Relaxed structures: Li2AuAgSn2

Biaxial strain was applied to Li2AuAgSn2 in the (0001) plane. Positive strain is tensile. The atoms and the rest of the lattice relaxed, so that the only stress is the imposed one.

Li2AuAgSn2 (P-6m2), -2% biaxial strain in the (0001) plane, relaxed in LDA (GPAW):
{"group": "P-6m2", "cell": {"a": 4.54, "c": 5.985}, "sites": [["Ag", "1a", 0, 0, 0], ["Au", "1d", "1/3", "2/3", 0.5], ["Li", "2i", "2/3", "1/3", 0.2509], ["Sn", "1b", 0, 0, 0.5], ["Sn", "1c", "1/3", "2/3", 0]]}

Li2AuAgSn2 (P-6m2), -1% biaxial strain in the (0001) plane, relaxed in LDA (GPAW):
{"group": "P-6m2", "cell": {"a": 4.586, "c": 5.962}, "sites": [["Ag", "1a", 0, 0, 0], ["Au", "1d", "1/3", "2/3", 0.5], ["Li", "2i", "2/3", "1/3", 0.2511], ["Sn", "1b", 0, 0, 0.5], ["Sn", "1c", "1/3", "2/3", 0]]}

Li2AuAgSn2 (P-6m2), +1% biaxial strain in the (0001) plane, relaxed in LDA (GPAW):
{"group": "P-6m2", "cell": {"a": 4.679, "c": 5.906}, "sites": [["Ag", "1a", 0, 0, 0], ["Au", "1d", "1/3", "2/3", 0.5], ["Li", "2i", "2/3", "1/3", 0.2515], ["Sn", "1b", 0, 0, 0.5], ["Sn", "1c", "1/3", "2/3", 0]]}

Li2AuAgSn2 (P-6m2), +2% biaxial strain in the (0001) plane, relaxed in LDA (GPAW):
{"group": "P-6m2", "cell": {"a": 4.725, "c": 5.86}, "sites": [["Ag", "1a", 0, 0, 0], ["Au", "1d", "1/3", "2/3", 0.5], ["Li", "2i", "2/3", "1/3", 0.2515], ["Sn", "1b", 0, 0, 0.5], ["Sn", "1c", "1/3", "2/3", 0]]}

Li2AuAgSn2 (P-6m2), +2% biaxial strain in the (0001) plane, other dimensions held, relaxed in LDA (GPAW):
{"group": "P-6m2", "cell": {"a": 4.725, "c": 5.939}, "sites": [["Ag", "1a", 0, 0, 0], ["Au", "1d", "1/3", "2/3", 0.5], ["Li", "2i", "2/3", "1/3", 0.2516], ["Sn", "1b", 0, 0, 0.5], ["Sn", "1c", "1/3", "2/3", 0]]}
